Relaxed structures: AgFeS2

One point defect at a time was put into AgFeS2: S vacancy; S-on-Ag antisite. The perfect cell has 40 atoms. Its lattice was held, and the atoms relaxed.

AgFeS2 (I-42d), spin-polarized, relaxed in r2SCAN:
{"group": "I-42d", "cell": {"a": 5.654, "c": 10.397}, "sites": [["Ag", "4a", 0, 0, 0], ["Fe", "4b", 0, 0, 0.5], ["S", "8d", 0.2053, 0.75, 0.625]]}

AgFeS2 (I-42d), spin-polarized, relaxed in PBEsol:
{"group": "I-42d", "cell": {"a": 5.502, "c": 10.21}, "sites": [["Ag", "4a", 0, 0, 0], ["Fe", "4b", 0, 0, 0.5], ["S", "8d", 0.203, 0.75, 0.625]]}

AgFeS2 (started in I-42d), spin-polarized, relaxed in HSE06:
{"group": "I-4", "cell": {"a": 5.7, "c": 10.542}, "sites": [["Ag", "2a", 0, 0, 0], ["Ag", "2d", 0, 0.5, 0.75], ["Fe", "2b", 0, 0, 0.5], ["Fe", "2c", 0, 0.5, 0.25], ["S", "8g", 0.2056, 0.2499, 0.375]]}

A neutral S vacancy in AgFeS2 (I-42d), 40-atom cell, spin-polarized, relaxed in r2SCAN:
39
Lattice="8.4804 -2.8268 -5.1983 -8.4804 2.8268 -5.1983 2.8268 8.4804 5.1983" pbc="T T T"
Ag -0.007 0.07 -10.339
Fe 2.849 0.086 -7.753
Ag 0.534 1.935 -7.535
S 4.221 -1.056 -6.406
Ag 2.276 1.904 -5.466
Ag -2.861 2.952 -5.268
Fe 0.01 5.636 -5.257
Fe -0.018 0.061 -5.204
Fe 5.727 0.096 -5.172
S 1.219 4.097 -4.113
S -1.185 1.487 -3.954
S 4.438 1.535 -4.011
S -1.099 7.06 -3.887
S 6.877 -1.297 -3.794
S -4.485 4.33 -3.828
S 4.479 7.152 -3.81
Ag 2.83 0.064 -2.699
Ag 2.747 5.559 -2.736
Fe 0.025 2.869 -2.64
Fe 5.632 2.882 -2.621
Fe 0.008 8.536 -2.59
Ag -2.831 5.786 -2.494
S 7.076 1.704 -1.393
S 1.483 7.356 -1.355
S 1.419 1.7 -1.309
S 4.21 4.029 -1.292
S -1.345 4.064 -1.308
S 9.891 4.07 -1.305
S -1.443 9.699 -1.313
S -4.304 7.389 -1.225
Fe 2.798 2.876 0.034
Ag 5.687 5.621 0.031
Fe -2.869 8.555 0.015
Ag 0.105 5.693 0.094
S 3.972 7.098 1.249
S -1.662 7.142 1.292
S 1.601 4.148 1.462
Fe 2.809 5.678 2.609
Ag -0.035 8.587 2.623

A neutral S vacancy in AgFeS2 (I-42d), 40-atom cell, spin-polarized, relaxed in PBEsol:
39
Lattice="8.2537 -2.7512 -5.1048 -8.2537 2.7512 -5.1048 2.7512 8.2537 5.1048" pbc="T T T"
Ag 0.02 0.065 -10.118
Fe 2.678 0.13 -7.565
Ag 0.476 1.967 -7.397
S 4.065 -0.986 -6.292
Ag 2.252 1.935 -5.364
Fe 0.057 0.113 -5.171
Ag -2.799 2.861 -5.175
Fe 0.017 5.488 -5.159
Fe 5.576 0.079 -5.096
S 1.18 3.993 -4.033
S -1.131 1.44 -3.91
S 4.353 1.488 -3.934
S -1.065 6.856 -3.808
S 6.665 -1.277 -3.735
S -4.397 4.19 -3.74
S 4.384 6.937 -3.727
Ag 2.725 0.055 -2.715
Ag 2.689 5.397 -2.655
Fe 0.029 2.775 -2.603
Fe 5.515 2.784 -2.573
Fe -0.006 8.304 -2.532
Ag -2.764 5.607 -2.439
S 6.922 1.636 -1.368
S 1.388 1.651 -1.291
S -1.29 3.936 -1.284
S 4.116 3.867 -1.265
S 9.632 3.963 -1.279
S 1.467 7.192 -1.337
S -1.442 9.433 -1.296
S -4.219 7.173 -1.192
Fe 2.726 2.776 0.043
Ag 5.535 5.469 0.025
Fe -2.806 8.301 0.015
Ag 0.123 5.555 0.073
S 3.821 6.89 1.202
S -1.604 6.954 1.276
S 1.57 4.033 1.433
Fe 2.726 5.524 2.563
Ag -0.035 8.4 2.602

A neutral S-on-Ag antisite in AgFeS2 (I-42d), 40-atom cell, spin-polarized, relaxed in r2SCAN:
40
Lattice="8.4804 -2.8268 -5.1983 -8.4804 2.8268 -5.1983 2.8268 8.4804 5.1983" pbc="T T T"
Fe 2.986 -0.091 -7.901
S 0.213 1.716 -6.989
S 4.299 -1.24 -6.539
S 1.969 1.139 -6.183
Fe -0.057 0.174 -5.403
Fe -0.06 5.691 -5.257
Ag 8.439 -2.751 -5.183
Fe 5.625 0.013 -5.216
Ag -2.77 2.911 -5.237
Ag 3.108 3.215 -4.929
S 6.674 -1.443 -3.956
S -1.208 1.404 -3.901
S 4.476 1.38 -3.851
S -4.49 4.28 -3.944
S 1.072 4.265 -3.929
S -1.232 7.078 -3.93
S 4.443 7.107 -3.897
Ag 2.725 -0.042 -2.62
Fe -0.045 2.83 -2.611
Fe 5.607 2.87 -2.601
Ag -2.835 5.636 -2.595
Ag 2.746 5.68 -2.626
Fe -0.086 8.494 -2.641
S 7.039 1.749 -1.365
S -4.211 7.438 -1.433
S 1.386 1.689 -1.318
S -1.426 4.005 -1.29
S 4.18 4.039 -1.311
S 9.91 4.001 -1.295
S 1.344 7.335 -1.296
S -1.421 9.712 -1.298
Fe 2.775 2.872 -0.003
Ag 5.581 5.709 0.014
Fe -2.855 8.553 -0.034
Ag 0.011 5.629 0.083
S -1.732 7.084 1.24
S 3.865 7.184 1.154
S 1.616 4.197 1.352
Fe 2.763 5.706 2.493
Ag 0.01 8.374 2.527

A neutral S-on-Ag antisite in AgFeS2 (I-42d), 40-atom cell, spin-polarized, relaxed in PBEsol:
40
Lattice="8.2537 -2.7512 -5.1048 -8.2537 2.7512 -5.1048 2.7512 8.2537 5.1048" pbc="T T T"
Fe 2.944 -0.075 -7.737
S 0.16 1.806 -6.862
S 4.19 -1.21 -6.388
S 1.926 1.126 -6.133
Fe -0.05 0.233 -5.356
Fe -0.055 5.525 -5.172
Ag 8.222 -2.71 -5.092
Fe 5.497 -0.019 -5.118
Ag -2.742 2.834 -5.094
Ag 3.085 3.083 -4.792
S 6.501 -1.427 -3.86
S 1.031 4.125 -3.892
S -4.384 4.209 -3.856
S -1.181 6.869 -3.865
S 4.383 1.26 -3.752
S -1.174 1.357 -3.846
S 4.36 6.937 -3.806
Fe -0.044 2.743 -2.577
Fe 5.426 2.776 -2.577
Ag 2.672 5.517 -2.624
Fe -0.09 8.248 -2.595
Ag 2.626 -0.085 -2.543
Ag -2.748 5.496 -2.489
S -4.125 7.265 -1.402
S 1.344 1.653 -1.289
S 6.806 1.722 -1.318
S 4.075 3.929 -1.297
S 9.634 3.872 -1.287
S 1.327 7.166 -1.299
S -1.374 9.416 -1.262
S -1.366 3.868 -1.245
Fe 2.71 2.792 -0.025
Fe -2.794 8.319 -0.026
Ag 0.023 5.512 0.061
Ag 5.414 5.557 0.062
S 3.729 7.035 1.101
S -1.713 6.875 1.215
S 1.617 4.113 1.283
Fe 2.699 5.573 2.429
Ag -0.01 8.146 2.472

A neutral S-on-Ag antisite in AgFeS2 (I-42d), 40-atom cell, spin-polarized, relaxed in HSE06:
40
Lattice="8.5507 -2.8502 -5.2708 -8.5507 2.8502 -5.2708 2.8502 8.5507 5.2708" pbc="T T T"
Fe 3.002 -0.074 -8.014
S 0.253 1.58 -7.193
S 4.328 -1.232 -6.639
S 1.957 1.134 -6.239
Fe -0.082 0.127 -5.41
Ag 8.499 -2.777 -5.271
Fe 5.663 0.027 -5.286
Ag -2.805 2.935 -5.343
Fe -0.066 5.738 -5.334
Ag 3.094 3.264 -4.993
S 6.724 -1.445 -4.014
S -1.219 1.451 -3.962
S -4.522 4.319 -3.992
S 1.084 4.331 -3.953
S -1.253 7.14 -3.998
S 4.485 7.167 -3.959
S 4.498 1.427 -3.925
Ag 2.762 -0.01 -2.657
Fe -0.102 8.571 -2.689
Fe -0.041 2.865 -2.637
Fe 5.67 2.891 -2.632
Ag -2.848 5.689 -2.635
Ag 2.788 5.752 -2.639
S 7.116 1.744 -1.395
S -4.245 7.476 -1.427
S 1.395 1.707 -1.328
S -1.441 4.047 -1.305
S 9.988 4.038 -1.318
S 4.215 4.068 -1.336
S 1.337 7.4 -1.322
S -1.448 9.792 -1.326
Fe 2.799 2.904 -0.001
Ag 5.637 5.75 -0.023
Fe -2.872 8.614 -0.029
Ag 0.008 5.662 0.095
S 3.933 7.215 1.201
S -1.731 7.15 1.269
S 1.635 4.229 1.383
Fe 2.799 5.747 2.543
Ag 0.023 8.466 2.566
